Relaxed structures: CsPbBr3

Biaxial strain was applied to CsPbBr3 in the (111) plane. Positive strain is tensile. The atoms and the rest of the lattice relaxed, so that the only stress is the imposed one.

CsPbBr3 (Pm-3m), -1.5% biaxial strain in the (111) plane, relaxed in PBEsol (VASP):
{"group": "R-3m", "cell": {"a": 8.171, "c": 10.376}, "sites": [["Br", "9e", 0, 0.5, 0], ["Cs", "3a", 0, 0, 0], ["Pb", "3b", 0, 0, 0.5]]}

CsPbBr3 (Pm-3m), +1.5% biaxial strain in the (111) plane, relaxed in PBEsol (VASP):
{"group": "R-3m", "cell": {"a": 8.42, "c": 9.954}, "sites": [["Br", "9e", 0, 0.5, 0], ["Cs", "3a", 0, 0, 0], ["Pb", "3b", 0, 0, 0.5]]}

CsPbBr3 (Pm-3m), +3% biaxial strain in the (111) plane, relaxed in PBEsol (VASP):
{"group": "R-3m", "cell": {"a": 8.545, "c": 9.756}, "sites": [["Br", "9e", 0, 0.5, 0], ["Cs", "3a", 0, 0, 0], ["Pb", "3b", 0, 0, 0.5]]}

CsPbBr3 (Pm-3m), +3% biaxial strain in the (111) plane, other dimensions held, relaxed in PBEsol (VASP):
{"group": "R-3m", "cell": {"a": 8.545, "c": 10.16}, "sites": [["Br", "9e", 0, 0.5, 0], ["Cs", "3a", 0, 0, 0], ["Pb", "3b", 0, 0, 0.5]]}
